Orthorhombic Li6Cu2In from first principles

Li6Cu2In was modelled from Cu8In (I4/mmm) by replacing 75% of the Cu by Au in an ordered pattern, then replacing Au by Li.

Structure relaxed by r2SCAN in a DFT program. Relaxed separately: the hybrid HSE06, PBEsol and the machine-learned potential SevenNet-l3i5.

Computing times, on virtual CPUs of a shared AMD EPYC server
Method | k-points | One run
r2SCAN | 9×9×9 | 83 s on 1 CPU
PBEsol | 9×9×9 | 50 s on 1 CPU
r2SCAN+rVV10 | 9×9×9 | 56 s on 1 CPU
HSE06 | 9×9×9 | 68 s on 12 CPUs
SevenNet-l3i5 | n/a | under 1 s on 1 CPU
One run is the wall time to compute the 9-atom cell from scratch, at fixed geometry with those k-points, plus any analysis of its bands, orbitals and charges, which differs between methods.

The cell's proportions changed by 26% as it relaxed. HSE06 tends to make a metal's bands too wide and its moments too large, so a GGA is often nearer to measurement. The density of states is a broadened average over interpolated bands, and can be 20% or more from the value at the Fermi level itself.

The crystal is orthorhombic (Immm). Its primitive cell in fractional coordinates:
a, b, c = 6.071, 6.071, 6.071 Å; α, β, γ = 99.65°, 94.99°, 138.19°
Li 0.3316 0.3288 0.6605
Li 0.6684 0.6712 0.3395
Li 0.3316 0.6712 0.0028
Li 0.6684 0.3288 0.9972
Li 0.3482 0 0.3482
Li 0.6518 0 0.6518
Cu 0 0.3463 0.3463
Cu 0 0.6537 0.6537
In 0 0 0

Property | r2SCAN | HSE06 | PBEsol | SevenNet-l3i5
Formation energy (eV/atom) | −0.080 | n/a | −0.075 | −0.120
Volume per atom (Å³) | 15.46 | 15.90 | 15.10 | 15.22
Density of states at E_F (states/eV per atom) | 0.34 | 0.31 | 0.36 | n/a
Highest phonon at Γ (cm⁻¹) | n/a | n/a | 420 | 424

It has no band gap in r2SCAN, and the states at the Fermi level are mainly Li s and In p. It has none in HSE06 either.

At 0 K, PBEsol finds almost no stiffness against one strain.